Relaxed structures: Ba3Lu4O9

Shear strain was applied to Ba3Lu4O9 between [1-100] and [0001]. The strain is the decrease of the right angle between them, in hundredths of a radian. Only the atoms relaxed in the strained cells.

Ba3Lu4O9 (R3), relaxed in r2SCAN:
{"group": "R3", "cell": {"a": 5.999, "c": 24.865}, "sites": [["Ba", "3a", 0, 0, 0.1614], ["Ba", "3a", 0, 0, 0.5825], ["Ba", "3a", 0, 0, 0.9997], ["Lu", "3a", 0, 0, 0.2985], ["Lu", "3a", 0, 0, 0.4231], ["Lu", "3a", 0, 0, 0.7371], ["Lu", "3a", 0, 0, 0.862], ["O", "9b", 0.0009, 0.5412, 0.5805], ["O", "9b", 0.0137, 0.4429, 0.0244], ["O", "9b", 0.1133, 0.7645, 0.4681]]}

Ba3Lu4O9 (R3), +0.75% shear strain between [1-100] and [0001], relaxed in r2SCAN:
16
Lattice="-5.1951 -0.0195 2.9994 5.1951 0.0195 2.9994 1.7628 8.2952 -2.9994" pbc="T T T"
O 1.831 7.692 -0.377
Ba 0.004 0.007 0.001
Lu 0.009 3.431 0
Lu 3.484 6.069 -0.001
Lu 0.028 6.538 0
O 1.674 4.937 0.36
O -1.128 4.939 1.242
O 1.082 2.144 1.373
O 4.708 4.958 1.386
O 3.992 7.699 1.632
O -0.536 7.672 1.759
Lu 1.738 0.873 3.001
Ba -1.725 2.084 3
Ba 1.743 4.281 2.999
O 3.474 2.157 3.241
O 0.656 2.144 4.38

Ba3Lu4O9 (R3), +0.75% shear strain between [1-100] and [0001], relaxed in PBEsol:
16
Lattice="-5.1613 -0.0194 2.9799 5.1613 0.0194 2.9799 1.7513 8.2542 -2.9799" pbc="T T T"
O 1.817 7.665 -0.389
Ba 0.004 0.009 0.001
Lu 0.009 3.418 0
Lu 3.461 6.038 0
Lu 0.029 6.508 0.001
O 1.657 4.926 0.391
O -1.146 4.93 1.211
O 1.11 2.131 1.338
O 4.71 4.948 1.366
O 3.953 7.672 1.63
O -0.518 7.644 1.755
Lu 1.726 0.87 2.981
Ba -1.714 2.011 2.981
Ba 1.732 4.248 2.979
O 3.455 2.144 3.263
O 0.611 2.131 4.333

Ba3Lu4O9 (R3), +1.5% shear strain between [1-100] and [0001], relaxed in r2SCAN:
16
Lattice="-5.1951 -0.0389 2.9994 5.1951 0.0389 2.9994 1.794 8.3017 -2.9994" pbc="T T T"
O 1.859 7.703 -0.37
Ba 0.008 0.007 0.001
Lu 0.017 3.432 -0.001
Lu 3.505 6.082 -0.001
Lu 0.057 6.538 0.001
O 1.696 4.936 0.354
O -1.112 4.94 1.238
O 1.089 2.145 1.371
O 4.728 4.978 1.387
O 4.023 7.718 1.634
O -0.502 7.664 1.765
Lu 1.745 0.88 3.001
Ba -1.718 2.076 3.001
Ba 1.753 4.286 2.999
O 3.48 2.171 3.238
O 0.66 2.147 4.377

Ba3Lu4O9 (R3), +1.5% shear strain between [1-100] and [0001], relaxed in PBEsol:
16
Lattice="-5.1613 -0.0387 2.9799 5.1613 0.0387 2.9799 1.7823 8.2607 -2.9799" pbc="T T T"
O 1.845 7.676 -0.382
Ba 0.007 0.007 0.002
Lu 0.017 3.417 0
Lu 3.483 6.051 -0.001
Lu 0.057 6.507 0.001
O 1.681 4.924 0.385
O -1.13 4.931 1.205
O 1.116 2.133 1.337
O 4.733 4.969 1.366
O 3.984 7.69 1.632
O -0.485 7.634 1.761
Lu 1.731 0.878 2.982
Ba -1.709 2.004 2.98
Ba 1.744 4.256 2.978
O 3.46 2.158 3.259
O 0.615 2.134 4.331

Ba3Lu4O9 (R3), +2.25% shear strain between [1-100] and [0001], relaxed in r2SCAN:
16
Lattice="-5.1951 -0.0584 2.9994 5.1951 0.0584 2.9994 1.8251 8.3081 -2.9994" pbc="T T T"
O 1.887 7.715 -0.363
Lu 0.026 3.431 -0.001
Lu 3.525 6.095 -0.002
Lu 0.085 6.538 0.002
O 1.718 4.936 0.347
O -1.097 4.942 1.232
O 1.097 2.148 1.37
O 4.748 4.998 1.387
O 4.054 7.736 1.635
O -0.469 7.655 1.771
Ba -5.182 -0.051 3.001
Lu 1.751 0.887 3.003
Ba -1.711 2.066 3.002
Ba 1.764 4.294 2.999
O 3.486 2.185 3.237
O 0.664 2.15 4.376

Ba3Lu4O9 (R3), +2.25% shear strain between [1-100] and [0001], relaxed in PBEsol:
16
Lattice="-5.1613 -0.0581 2.9799 5.1613 0.0581 2.9799 1.8132 8.2671 -2.9799" pbc="T T T"
O 1.873 7.688 -0.375
Ba 0.012 0.009 0.002
Lu 0.026 3.418 -0.001
Lu 3.503 6.064 -0.002
Lu 0.085 6.508 0.002
O 1.703 4.923 0.377
O -1.115 4.932 1.202
O 1.123 2.135 1.336
O 4.752 4.988 1.367
O 4.014 7.708 1.635
O -0.452 7.625 1.767
Lu 1.739 0.884 2.983
Ba -1.701 1.997 2.982
Ba 1.754 4.262 2.979
O 3.466 2.173 3.257
O 0.618 2.137 4.33
